Relaxed structures: C6H4ClNO2

Hydrostatic pressure was applied to C6H4ClNO2. The atoms and the lattice relaxed at each pressure.

C6H4ClNO2 (P-1), relaxed in HSE06+D3 (VASP):
{"group": "P-1", "cell": {"a": 3.822, "b": 5.703, "c": 14.781, "alpha": 89.93, "beta": 89.42, "gamma": 76.71}, "sites": [["C", "2i", 0.2095, 0.656, 0.3389], ["C", "2i", 0.2198, 0.7897, 0.2614], ["C", "2i", 0.393, 0.5581, 0.8053], ["C", "2i", 0.4032, 0.418, 0.338], ["C", "2i", 0.4239, 0.6818, 0.1877], ["C", "2i", 0.4491, 0.8211, 0.1047], ["Cl", "2i", 0.395, 0.2427, 0.4324], ["H", "2i", 0.056, 0.7321, 0.3979], ["H", "2i", 0.0684, 0.9751, 0.2583], ["H", "2i", 0.2301, 0.6491, 0.8608], ["H", "2i", 0.3034, 0.186, 0.0092], ["N", "2i", 0.4038, 0.6884, 0.7312], ["O", "2i", 0.2655, 0.0272, 0.0942], ["O", "2i", 0.3172, 0.2913, 0.9549]]}

C6H4ClNO2 (P-1), relaxed in rVV10 (our DFT code):
{"group": "P-1", "cell": {"a": 3.712, "b": 5.661, "c": 14.696, "alpha": 89.07, "beta": 89.78, "gamma": 77.95}, "sites": [["C", "2i", 0.2088, 0.6574, 0.6564], ["C", "2i", 0.22, 0.7909, 0.7346], ["C", "2i", 0.3945, 0.5622, 0.1964], ["C", "2i", 0.4002, 0.4168, 0.6583], ["C", "2i", 0.4234, 0.6803, 0.8098], ["C", "2i", 0.448, 0.8197, 0.8933], ["Cl", "2i", 0.3882, 0.2389, 0.562], ["H", "2i", 0.0567, 0.7354, 0.5962], ["H", "2i", 0.0694, 0.978, 0.7372], ["H", "2i", 0.2314, 0.6556, 0.1401], ["H", "2i", 0.303, 0.1877, 0.991], ["N", "2i", 0.4065, 0.6931, 0.2714], ["O", "2i", 0.2619, 0.0277, 0.9036], ["O", "2i", 0.3135, 0.2956, 0.0455]]}

C6H4ClNO2 (P-1), relaxed in r2SCAN+D3(BJ) (our DFT code):
{"group": "P-1", "cell": {"a": 3.711, "b": 5.7, "c": 14.62, "alpha": 89.39, "beta": 89.09, "gamma": 77.68}, "sites": [["C", "2i", 0.2118, 0.657, 0.6592], ["C", "2i", 0.2244, 0.7903, 0.737], ["C", "2i", 0.396, 0.5594, 0.1948], ["C", "2i", 0.3998, 0.4183, 0.661], ["C", "2i", 0.4253, 0.6811, 0.8117], ["C", "2i", 0.4504, 0.8203, 0.8949], ["Cl", "2i", 0.3854, 0.2415, 0.5655], ["H", "2i", 0.0614, 0.7333, 0.5994], ["H", "2i", 0.0779, 0.9761, 0.74], ["H", "2i", 0.235, 0.6511, 0.1389], ["H", "2i", 0.3053, 0.1842, 0.9908], ["N", "2i", 0.4095, 0.6899, 0.2694], ["O", "2i", 0.2662, 0.0259, 0.9051], ["O", "2i", 0.3156, 0.2921, 0.0448]]}

C6H4ClNO2 (P-1), at 1.5 GPa, relaxed in HSE06+D3 (VASP):
{"group": "P-1", "cell": {"a": 3.634, "b": 5.607, "c": 14.353, "alpha": 88.54, "beta": 88.81, "gamma": 77.36}, "sites": [["C", "2i", 0.2014, 0.6584, 0.6566], ["C", "2i", 0.2114, 0.7921, 0.7355], ["C", "2i", 0.3934, 0.4156, 0.6591], ["C", "2i", 0.4037, 0.5647, 0.1939], ["C", "2i", 0.4135, 0.6793, 0.8118], ["C", "2i", 0.4413, 0.8188, 0.8958], ["Cl", "2i", 0.3858, 0.2391, 0.5635], ["H", "2i", 0.049, 0.7379, 0.5957], ["H", "2i", 0.0594, 0.9808, 0.738], ["H", "2i", 0.2407, 0.6592, 0.1367], ["H", "2i", 0.301, 0.1881, 0.9886], ["N", "2i", 0.4157, 0.6952, 0.2692], ["O", "2i", 0.2537, 0.0288, 0.9055], ["O", "2i", 0.3198, 0.2963, 0.043]]}

C6H4ClNO2 (P-1), at 1.5 GPa, relaxed in rVV10 (our DFT code):
{"group": "P-1", "cell": {"a": 3.562, "b": 5.555, "c": 14.435, "alpha": 87.81, "beta": 88.48, "gamma": 78.66}, "sites": [["C", "2i", 0.2018, 0.6621, 0.6539], ["C", "2i", 0.2131, 0.795, 0.7331], ["C", "2i", 0.3912, 0.4168, 0.6568], ["C", "2i", 0.4035, 0.5676, 0.1956], ["C", "2i", 0.4157, 0.6792, 0.8098], ["C", "2i", 0.4424, 0.8178, 0.8941], ["Cl", "2i", 0.3775, 0.2378, 0.5599], ["H", "2i", 0.0503, 0.7443, 0.5926], ["H", "2i", 0.0618, 0.9852, 0.7354], ["H", "2i", 0.2397, 0.6648, 0.1384], ["H", "2i", 0.3003, 0.1915, 0.9894], ["N", "2i", 0.4167, 0.698, 0.2715], ["O", "2i", 0.2534, 0.0295, 0.904], ["O", "2i", 0.3145, 0.3012, 0.044]]}

C6H4ClNO2 (P-1), at 1.5 GPa, relaxed in r2SCAN+D3(BJ) (our DFT code):
{"group": "P-1", "cell": {"a": 3.56, "b": 5.587, "c": 14.251, "alpha": 87.71, "beta": 87.7, "gamma": 78.3}, "sites": [["C", "2i", 0.2031, 0.6603, 0.6557], ["C", "2i", 0.2144, 0.7932, 0.7348], ["C", "2i", 0.3911, 0.417, 0.659], ["C", "2i", 0.4047, 0.5653, 0.1935], ["C", "2i", 0.4158, 0.6794, 0.8117], ["C", "2i", 0.4429, 0.8183, 0.8957], ["Cl", "2i", 0.3767, 0.239, 0.5628], ["H", "2i", 0.0522, 0.7402, 0.5943], ["H", "2i", 0.065, 0.982, 0.7373], ["H", "2i", 0.2422, 0.6604, 0.136], ["H", "2i", 0.3022, 0.1865, 0.9887], ["N", "2i", 0.4183, 0.6957, 0.2691], ["O", "2i", 0.2538, 0.0274, 0.9054], ["O", "2i", 0.3172, 0.297, 0.0427]]}

C6H4ClNO2 (P-1), at 3 GPa, relaxed in HSE06+D3 (VASP):
{"group": "P-1", "cell": {"a": 3.525, "b": 5.532, "c": 14.143, "alpha": 87.62, "beta": 88.04, "gamma": 77.92}, "sites": [["C", "2i", 0.197, 0.6605, 0.6544], ["C", "2i", 0.2062, 0.794, 0.734], ["C", "2i", 0.3899, 0.4149, 0.6576], ["C", "2i", 0.4058, 0.5675, 0.1935], ["C", "2i", 0.4102, 0.6789, 0.8115], ["C", "2i", 0.4383, 0.8176, 0.8962], ["Cl", "2i", 0.3815, 0.237, 0.5617], ["H", "2i", 0.0435, 0.7417, 0.5924], ["H", "2i", 0.0519, 0.9846, 0.736], ["H", "2i", 0.2403, 0.6636, 0.1355], ["H", "2i", 0.2979, 0.189, 0.9871], ["N", "2i", 0.418, 0.698, 0.2694], ["O", "2i", 0.2477, 0.03, 0.9055], ["O", "2i", 0.319, 0.299, 0.0418]]}

C6H4ClNO2 (P-1), at 3 GPa, relaxed in rVV10 (our DFT code):
{"group": "P-1", "cell": {"a": 3.48, "b": 5.512, "c": 14.181, "alpha": 86.8, "beta": 87.31, "gamma": 78.66}, "sites": [["C", "2i", 0.1953, 0.6641, 0.6525], ["C", "2i", 0.206, 0.7967, 0.7323], ["C", "2i", 0.3842, 0.4162, 0.6562], ["C", "2i", 0.4088, 0.6785, 0.8104], ["C", "2i", 0.4103, 0.5705, 0.1942], ["C", "2i", 0.4367, 0.8168, 0.895], ["Cl", "2i", 0.3712, 0.2366, 0.5589], ["H", "2i", 0.043, 0.7482, 0.5902], ["H", "2i", 0.053, 0.9887, 0.7343], ["H", "2i", 0.2453, 0.6694, 0.136], ["H", "2i", 0.2983, 0.1913, 0.9879], ["N", "2i", 0.424, 0.7009, 0.2706], ["O", "2i", 0.2438, 0.0304, 0.9047], ["O", "2i", 0.3157, 0.3033, 0.0425]]}

C6H4ClNO2 (P-1), at 4.5 GPa, relaxed in HSE06+D3 (VASP):
{"group": "P-1", "cell": {"a": 3.448, "b": 5.477, "c": 13.988, "alpha": 86.93, "beta": 87.32, "gamma": 78.25}, "sites": [["C", "2i", 0.1931, 0.6627, 0.6529], ["C", "2i", 0.2018, 0.7961, 0.7331], ["C", "2i", 0.3857, 0.4148, 0.6567], ["C", "2i", 0.4076, 0.6788, 0.8114], ["C", "2i", 0.4082, 0.5698, 0.1931], ["C", "2i", 0.4365, 0.8173, 0.8964], ["Cl", "2i", 0.3776, 0.2367, 0.5604], ["H", "2i", 0.0381, 0.7454, 0.5904], ["H", "2i", 0.0455, 0.9881, 0.7349], ["H", "2i", 0.241, 0.6672, 0.1345], ["H", "2i", 0.2959, 0.1897, 0.9862], ["N", "2i", 0.4204, 0.7004, 0.2696], ["O", "2i", 0.2435, 0.0315, 0.9055], ["O", "2i", 0.3183, 0.3009, 0.041]]}

C6H4ClNO2 (P-1), at 4.5 GPa, relaxed in rVV10 (our DFT code):
{"group": "P-1", "cell": {"a": 3.414, "b": 5.469, "c": 14.043, "alpha": 86.19, "beta": 86.61, "gamma": 78.8}, "sites": [["C", "2i", 0.1913, 0.6668, 0.6515], ["C", "2i", 0.2023, 0.7993, 0.7318], ["C", "2i", 0.3801, 0.4167, 0.6558], ["C", "2i", 0.4057, 0.6788, 0.8106], ["C", "2i", 0.4135, 0.5721, 0.1935], ["C", "2i", 0.4346, 0.8163, 0.8956], ["Cl", "2i", 0.3667, 0.2364, 0.5584], ["H", "2i", 0.0382, 0.7525, 0.5888], ["H", "2i", 0.048, 0.9926, 0.7336], ["H", "2i", 0.2472, 0.6723, 0.1348], ["H", "2i", 0.2959, 0.1921, 0.987], ["N", "2i", 0.4283, 0.7026, 0.2702], ["O", "2i", 0.2395, 0.0318, 0.9052], ["O", "2i", 0.3153, 0.3052, 0.0416]]}

C6H4ClNO2 (P-1), at 4.5 GPa, relaxed in r2SCAN+D3(BJ) (our DFT code):
{"group": "P-1", "cell": {"a": 3.399, "b": 5.471, "c": 13.911, "alpha": 86.21, "beta": 86.29, "gamma": 78.77}, "sites": [["C", "2i", 0.1931, 0.666, 0.6526], ["C", "2i", 0.2039, 0.7985, 0.7329], ["C", "2i", 0.3815, 0.4175, 0.6571], ["C", "2i", 0.4072, 0.6794, 0.8117], ["C", "2i", 0.4121, 0.5698, 0.1924], ["C", "2i", 0.4365, 0.8172, 0.8967], ["Cl", "2i", 0.3662, 0.2378, 0.5602], ["H", "2i", 0.04, 0.7499, 0.5898], ["H", "2i", 0.0505, 0.9907, 0.7349], ["H", "2i", 0.2463, 0.6683, 0.1335], ["H", "2i", 0.2973, 0.1881, 0.9863], ["N", "2i", 0.4272, 0.7002, 0.2689], ["O", "2i", 0.2418, 0.0308, 0.9058], ["O", "2i", 0.3173, 0.3016, 0.0405]]}
